Relaxed structures: CsInBr3

Biaxial strain was applied to CsInBr3 in the (001) plane. Positive strain is tensile. Indices refer to the conventional cell of the ordered crystal (Imm2). The atoms and the rest of the lattice relaxed, so that the only stress is the imposed one.

CsInBr3 (Imm2), relaxed in PBEsol:
{"group": "Imm2", "cell": {"a": 9.192, "b": 14.66, "c": 6.419}, "sites": [["Br", "4c", 0.2314, 0.5, 0.52], ["Br", "8e", 0.2166, 0.1448, 0.5106], ["Cs", "4d", 0, 0.1777, 0.0037], ["In", "4c", 0.1496, 0.5, 0.1349]]}

CsInBr3 (Imm2), -1.5% biaxial strain in the (001) plane, relaxed in r2SCAN:
{"group": "Imm2", "cell": {"a": 9.187, "b": 14.565, "c": 6.571}, "sites": [["Br", "4c", 0.2255, 0.5, 0.5141], ["Br", "8e", 0.2131, 0.1448, 0.5118], ["Cs", "4d", 0, 0.1784, 0.0085], ["In", "4c", 0.15, 0.5, 0.1337]]}

CsInBr3 (Imm2), -1.5% biaxial strain in the (001) plane, relaxed in PBEsol:
{"group": "Imm2", "cell": {"a": 9.054, "b": 14.441, "c": 6.472}, "sites": [["Br", "4c", 0.229, 0.5, 0.5193], ["Br", "8e", 0.2121, 0.1461, 0.5106], ["Cs", "4d", 0, 0.1786, 0.0042], ["In", "4c", 0.1514, 0.5, 0.1352]]}

CsInBr3 (Imm2), -3% biaxial strain in the (001) plane, relaxed in r2SCAN:
{"group": "Imm2", "cell": {"a": 9.047, "b": 14.344, "c": 6.625}, "sites": [["Br", "4c", 0.2236, 0, 0.5134], ["Br", "8e", 0.2092, 0.3538, 0.5117], ["Cs", "4d", 0, 0.3208, 0.009], ["In", "4c", 0.1518, 0, 0.1342]]}

CsInBr3 (Imm2), -3% biaxial strain in the (001) plane, relaxed in PBEsol:
{"group": "Imm2", "cell": {"a": 8.916, "b": 14.221, "c": 6.53}, "sites": [["Br", "4c", 0.2266, 0.5, 0.5186], ["Br", "8e", 0.2081, 0.1474, 0.5105], ["Cs", "4d", 0, 0.1793, 0.0045], ["In", "4c", 0.1531, 0.5, 0.1357]]}

CsInBr3 (Imm2), -4.5% biaxial strain in the (001) plane, relaxed in r2SCAN:
{"group": "Imm2", "cell": {"a": 8.907, "b": 14.122, "c": 6.681}, "sites": [["Br", "4c", 0.2216, 0.5, 0.5128], ["Br", "8e", 0.2059, 0.1476, 0.5114], ["Cs", "4d", 0, 0.1796, 0.0094], ["In", "4c", 0.1534, 0.5, 0.135]]}

CsInBr3 (Imm2), -4.5% biaxial strain in the (001) plane, relaxed in PBEsol:
{"group": "Imm2", "cell": {"a": 8.778, "b": 14.001, "c": 6.591}, "sites": [["Br", "4c", 0.2241, 0, 0.518], ["Br", "8e", 0.2047, 0.3511, 0.5103], ["Cs", "4d", 0, 0.3202, 0.0045], ["In", "4c", 0.1548, 0, 0.1367]]}

CsInBr3 (Imm2), -4.5% biaxial strain in the (001) plane, other dimensions held, relaxed in r2SCAN:
{"group": "Imm2", "cell": {"a": 8.907, "b": 14.122, "c": 6.523}, "sites": [["Br", "4c", 0.2202, 0, 0.518], ["Br", "8e", 0.2059, 0.3513, 0.5108], ["Cs", "4d", 0, 0.3209, 0.0095], ["In", "4c", 0.1532, 0, 0.1309]]}

CsInBr3 (Imm2), -4.5% biaxial strain in the (001) plane, other dimensions held, relaxed in PBEsol:
{"group": "Imm2", "cell": {"a": 8.778, "b": 14.001, "c": 6.419}, "sites": [["Br", "4c", 0.222, 0, 0.5233], ["Br", "8e", 0.2048, 0.3498, 0.5094], ["Cs", "4d", 0, 0.3211, 0.0066], ["In", "4c", 0.1546, 0, 0.1312]]}
